Relaxed structures: HgSiCSe

Sheets with different numbers of (0001) layers were taken from layered HgSiCSe, stacked as in the bulk. Indices refer to the conventional cell of the ordered crystal (R3m). Each sheet stands free in vacuum, and its atoms and in-plane lattice relaxed.

A sheet of HgSiCSe (R3m), 1 layer, relaxed in PBE+D3(BJ) (GPAW):
4
Lattice="3.8063 0 0 -1.9031 3.2963 0 0 0 16.3207" pbc="T T F"
Se 0 0 6.505
Si 0 2.198 7.686
C 0 2.198 9.471
Hg 1.903 1.099 9.796

A sheet of HgSiCSe (R3m), 2 layers, relaxed in PBE+D3(BJ) (GPAW):
8
Lattice="3.8156 0 0 -1.9078 3.3044 0 0 0 22.8818" pbc="T T F"
Se 0 0 6.601
Si 0 2.203 7.79
C 0 2.203 9.564
Hg 1.908 1.101 9.937
Se 1.908 1.101 12.967
Si 0 0 14.138
C 0 0 15.921
Hg 0 2.203 16.242

A sheet of HgSiCSe (R3m), 3 layers, relaxed in PBE+D3(BJ) (GPAW):
12
Lattice="3.8163 0 0 -1.9081 3.305 0 0 0 29.4428" pbc="T T F"
Se 0 0 6.702
Si 0 2.203 7.89
C 0 2.203 9.666
Hg 1.908 1.102 10.037
Se 1.908 1.102 13.068
Si 0 0 14.247
C 0 0 16.019
Hg 0 2.203 16.393
Se 0 2.203 19.423
Si 1.908 1.102 20.592
C 1.908 1.102 22.374
Hg 0 0 22.695

A sheet of HgSiCSe (R3m), 4 layers, relaxed in PBE+D3(BJ) (GPAW):
16
Lattice="3.8175 0 0 -1.9087 3.306 0 0 0 36.0039" pbc="T T F"
Se 0 0 6.807
Si 0 2.204 7.995
C 0 2.204 9.77
Hg 1.909 1.102 10.142
Se 1.909 1.102 13.171
Si 0 0 14.348
C 0 0 16.121
Hg 0 2.204 16.493
Se 0 2.204 19.527
Si 1.909 1.102 20.705
C 1.909 1.102 22.477
Hg 0 0 22.85
Se 0 0 25.875
Si 0 2.204 27.044
C 0 2.204 28.826
Hg 1.909 1.102 29.146
